Relaxed structures: Cu4As6N12O

Hydrostatic pressure was applied to Cu4As6N12O. The atoms and the lattice relaxed at each pressure.

Cu4As6N12O (I-43m), spin-polarized, relaxed in PBEsol (VASP):
{"group": "I-43m", "cell": {"a": 8.378}, "sites": [["As", "12d", 0, 0.25, 0.5], ["Cu", "8c", 0.1393, 0.1393, 0.8607], ["N", "24g", 0.1225, 0.3709, 0.3709], ["O", "2a", 0, 0, 0]]}

Cu4As6N12O (I-43m), at 3 GPa, spin-polarized, relaxed in r2SCAN (VASP):
{"group": "I-43m", "cell": {"a": 8.327}, "sites": [["As", "12d", 0, 0.25, 0.5], ["Cu", "8c", 0.1392, 0.1392, 0.8608], ["N", "24g", 0.12, 0.3692, 0.3692], ["O", "2a", 0, 0, 0]]}

Cu4As6N12O (I-43m), at 3 GPa, spin-polarized, relaxed in PBEsol (VASP):
{"group": "I-43m", "cell": {"a": 8.313}, "sites": [["As", "12d", 0, 0.25, 0.5], ["Cu", "8c", 0.1379, 0.1379, 0.8621], ["N", "24g", 0.1241, 0.3715, 0.3715], ["O", "2a", 0, 0, 0]]}

Cu4As6N12O (I-43m), at 6 GPa, spin-polarized, relaxed in r2SCAN (VASP):
{"group": "I-43m", "cell": {"a": 8.271}, "sites": [["As", "12d", 0, 0.25, 0.5], ["Cu", "8c", 0.138, 0.138, 0.862], ["N", "24g", 0.1213, 0.3696, 0.3696], ["O", "2a", 0, 0, 0]]}

Cu4As6N12O (I-43m), at 6 GPa, spin-polarized, relaxed in PBEsol (VASP):
{"group": "I-43m", "cell": {"a": 8.256}, "sites": [["As", "12d", 0, 0.25, 0.5], ["Cu", "8c", 0.1368, 0.1368, 0.8632], ["N", "24g", 0.1254, 0.3722, 0.3722], ["O", "2a", 0, 0, 0]]}

Cu4As6N12O (I-43m), at 9 GPa, spin-polarized, relaxed in r2SCAN (VASP):
{"group": "I-43m", "cell": {"a": 8.221}, "sites": [["As", "12d", 0, 0.25, 0.5], ["Cu", "8c", 0.1372, 0.1372, 0.8628], ["N", "24g", 0.1224, 0.37, 0.37], ["O", "2a", 0, 0, 0]]}

Cu4As6N12O (I-43m), at 9 GPa, spin-polarized, relaxed in PBEsol (VASP):
{"group": "I-43m", "cell": {"a": 8.204}, "sites": [["As", "12d", 0, 0.25, 0.5], ["Cu", "8c", 0.1359, 0.1359, 0.8641], ["N", "24g", 0.1266, 0.3727, 0.3727], ["O", "2a", 0, 0, 0]]}

Cu4As6N12O (I-43m), at 12 GPa, spin-polarized, relaxed in r2SCAN (VASP):
{"group": "I-43m", "cell": {"a": 8.176}, "sites": [["As", "12d", 0, 0.25, 0.5], ["Cu", "8c", 0.1366, 0.1366, 0.8634], ["N", "24g", 0.1234, 0.3703, 0.3703], ["O", "2a", 0, 0, 0]]}

Cu4As6N12O (I-43m), at 12 GPa, spin-polarized, relaxed in PBEsol (VASP):
{"group": "I-43m", "cell": {"a": 8.158}, "sites": [["As", "12d", 0, 0.25, 0.5], ["Cu", "8c", 0.1352, 0.1352, 0.8648], ["N", "24g", 0.1269, 0.1269, 0.6275], ["O", "2a", 0, 0, 0]]}
